Computed properties of Li2ZnSnSTe3 (Cm)

This crystal was built from Ag2ZnSnSTe3 (Cm) by replacing Ag by Li.

Method
Structure relaxed by r2SCAN in our DFT code. Also run on that structure: the hybrid HSE06 (VASP). Relaxed separately: PBEsol (our DFT code).

Computing times, on virtual CPUs of a shared AMD EPYC server
Method | k-points | One run
r2SCAN (our DFT code) | 7×7×6 | 2.5 min on 1 CPU
PBEsol (our DFT code) | 7×7×6 | 2.3 min on 1 CPU
TASK (VASP) | 7×7×6 | not given
r2SCAN+SOC (our DFT code) | 7×7×6 | 2.1 min on 4 CPUs
HSE06 (VASP) | 6×6×6 | not given
HISS (our DFT code) | 7×7×6 | 82 s on 8 CPUs
One run is the wall time to compute the 8-atom cell from scratch, at fixed geometry with those k-points, plus any analysis of its bands, orbitals and charges, which differs between methods. HSE06 (VASP) takes its exact exchange from every second k-point along each axis.

Spin-orbit coupling is left out of the properties listed below, though the crystal holds Te. The formation energy's elemental references include the S8 molecule.

Structure
The crystal is monoclinic (Cm). Its primitive cell in POSCAR format:
Li2ZnSnSTe3
1.0
4.1771 -4.3059 -0.0008
4.1771 4.3059 -0.0008
-4.1445 0 6.3004
S Zn Li Sn Te
1 1 2 1 3
Direct
0.1257 0.1257 0.247
0.4644 0.4644 0.46
0.7856 0.2197 0.0056
0.2197 0.7856 0.0056
0.9973 0.9973 0.4738
0.5989 0.5989 0.2065
0.8506 0.3725 0.7264
0.3725 0.8506 0.7264

Properties
Band gap (eV): r2SCAN gives 0.75, HSE06 gives 1.23, PBEsol gives 0.36
Formation energy (eV/atom): r2SCAN gives −0.746, PBEsol gives −0.594
Volume per atom (Å³): r2SCAN gives 28.33, PBEsol gives 27.51
Harmonic-mean electron mass (m_e): r2SCAN gives 0.258
Highest TO phonon at Γ (cm⁻¹): r2SCAN gives 375, PBEsol gives 396

In r2SCAN the valence edge is mainly Te p; the conduction edge is mainly Te p and Sn s. The hybrid HISS in our DFT code disagrees on the band gap, giving 1.60 eV.

Stability
At 0 K, r2SCAN finds no imaginary vibration at the zone centre.